Sc7BiO4Te8 (I4mm)

Sc7BiO4Te8 was derived from Bi2OS2 (P4/nmm) by replacing 87.5% of the Bi by Sc in an ordered pattern, then replacing S by Te.

VASP relaxed the cell in r2SCAN, with PBE PAW potentials (O, Sc_sv, Te, Bi_d), a 520 eV cutoff, Gaussian smearing of 0.1 eV. That geometry also served for the hybrid HSE06 (VASP). A copy was also relaxed with PBEsol (VASP) and the machine-learned potential SevenNet-l3i5.

Computing times, on virtual CPUs of a shared Intel Xeon server
Method | k-points | One run
r2SCAN (VASP) | 7×7×7 | 5.7 min on 16 CPUs
PBEsol (VASP) | 7×7×7 | 3.6 min on 12 CPUs
HLE17 (VASP) | 7×7×7 | 34 min on 12 CPUs
HSE06 (VASP) | 6×6×6 | 3 h on 16 CPUs
SevenNet-l3i5 | n/a | under 1 s on 1 CPU
One run is the wall time to compute the 20-atom cell from scratch, at fixed geometry with those k-points, plus any analysis of its bands, orbitals and charges, which differs between methods. HSE06 (VASP) takes its exact exchange from every second k-point along each axis.

A machine-learned potential finds that this structure, once disturbed, distorts and gains at least 55 meV per atom. HSE06 tends to make a metal's bands too wide and its moments too large, so a GGA is often nearer to measurement. The density of states is a broadened average over interpolated bands, and can be 20% or more from the value at the Fermi level itself.

Tetragonal, I4mm (No. 107), with a = 5.619 Å, c = 29.988 Å
O 8c (0.243, 0.243, 0.2524)
Te 4b (0, 1/2, 0.4567), 2a (0, 0, 0.0439), 2a (0, 0, 0.5441), 4b (0, 1/2, 0.1547), 2a (0, 0, 0.8441), 2a (0, 0, 0.3458)
Sc 4b (0, 1/2, 0.2804), 2a (0, 0, 0.2238), 4b (0, 1/2, 0.0635), 2a (0, 0, 0.9345), 2a (0, 0, 0.4358)
Bi 2a (0, 0, 0.7081)

Method | Formation energy (eV/atom) | Volume per atom (Å³) | Density of states within 0.4 eV of E_F (states/eV per atom)
r2SCAN | −1.850 | 23.67 | 0.17
HSE06 | n/a | n/a | 0.12
PBEsol | −1.680 | 22.83 | 0.20
SevenNet-l3i5 | −1.656 | 24.27 | n/a

It has no band gap in r2SCAN, and the states at the Fermi level are mainly Te p and Sc d. It has none in HSE06 either.

At 0 K, SevenNet-l3i5 finds a vibration that is very soft or unstable.